Relaxed structures: Cd3ZnSe2Te2

In Cd3ZnSe2Te2, every Cd atom was replaced by Mg or Hg. Each began in the structure of Cd3ZnSe2Te2, and the atoms and the lattice relaxed within its symmetry.

Cd3ZnSe2Te2 (R3m), relaxed in PBEsol (VASP):
{"group": "R3m", "cell": {"a": 4.372, "c": 42.912}, "sites": [["Cd", "3a", 0, 0, 0.2501], ["Cd", "3a", 0, 0, 0.5029], ["Cd", "3a", 0, 0, 0.9979], ["Se", "3a", 0, 0, 0.3116], ["Se", "3a", 0, 0, 0.5641], ["Te", "3a", 0, 0, 0.0635], ["Te", "3a", 0, 0, 0.8105], ["Zn", "3a", 0, 0, 0.7493]]}

Cd3ZnSe2Te2 (R3m), relaxed in LDA (SIESTA):
{"group": "R3m", "cell": {"a": 4.304, "c": 42.295}, "sites": [["Cd", "3a", 0, 0, 0.0025], ["Cd", "3a", 0, 0, 0.4965], ["Cd", "3a", 0, 0, 0.7499], ["Se", "3a", 0, 0, 0.4355], ["Se", "3a", 0, 0, 0.6884], ["Te", "3a", 0, 0, 0.1895], ["Te", "3a", 0, 0, 0.9369], ["Zn", "3a", 0, 0, 0.2509]]}

Mg3ZnSe2Te2 (R3m), relaxed in PBEsol (VASP):
{"group": "R3m", "cell": {"a": 4.309, "c": 42.278}, "sites": [["Mg", "3a", 0, 0, 0.2502], ["Mg", "3a", 0, 0, 0.5043], ["Mg", "3a", 0, 0, 0.996], ["Se", "3a", 0, 0, 0.3111], ["Se", "3a", 0, 0, 0.5652], ["Te", "3a", 0, 0, 0.0622], ["Te", "3a", 0, 0, 0.8116], ["Zn", "3a", 0, 0, 0.7494]]}

Hg3ZnSe2Te2 (R3m), relaxed in PBEsol (VASP):
{"group": "R3m", "cell": {"a": 4.398, "c": 43.128}, "sites": [["Hg", "3a", 0, 0, 0.0013], ["Hg", "3a", 0, 0, 0.4974], ["Hg", "3a", 0, 0, 0.75], ["Se", "3a", 0, 0, 0.4364], ["Se", "3a", 0, 0, 0.6883], ["Te", "3a", 0, 0, 0.1898], ["Te", "3a", 0, 0, 0.936], ["Zn", "3a", 0, 0, 0.2507]]}

Hg3ZnSe2Te2 (R3m), relaxed in LDA (SIESTA):
{"group": "R3m", "cell": {"a": 4.327, "c": 42.429}, "sites": [["Hg", "3a", 0, 0, 0.25], ["Hg", "3a", 0, 0, 0.5025], ["Hg", "3a", 0, 0, 0.9984], ["Se", "3a", 0, 0, 0.3117], ["Se", "3a", 0, 0, 0.5638], ["Te", "3a", 0, 0, 0.0638], ["Te", "3a", 0, 0, 0.8105], ["Zn", "3a", 0, 0, 0.7494]]}

Hg3ZnSe2Te2 (R3m), held on the lattice of Cd3ZnSe2Te2, relaxed in PBEsol (VASP):
{"group": "R3m", "cell": {"a": 4.372, "c": 42.911}, "sites": [["Hg", "3a", 0, 0, 0.0013], ["Hg", "3a", 0, 0, 0.4974], ["Hg", "3a", 0, 0, 0.75], ["Se", "3a", 0, 0, 0.4363], ["Se", "3a", 0, 0, 0.6883], ["Te", "3a", 0, 0, 0.1899], ["Te", "3a", 0, 0, 0.936], ["Zn", "3a", 0, 0, 0.2508]]}

Hg3ZnSe2Te2 (R3m), held on the lattice of Cd3ZnSe2Te2, relaxed in r2SCAN (VASP):
{"group": "R3m", "cell": {"a": 4.408, "c": 43.286}, "sites": [["Hg", "3a", 0, 0, 0.25], ["Hg", "3a", 0, 0, 0.5026], ["Hg", "3a", 0, 0, 0.9987], ["Se", "3a", 0, 0, 0.3117], ["Se", "3a", 0, 0, 0.5636], ["Te", "3a", 0, 0, 0.064], ["Te", "3a", 0, 0, 0.8101], ["Zn", "3a", 0, 0, 0.7492]]}
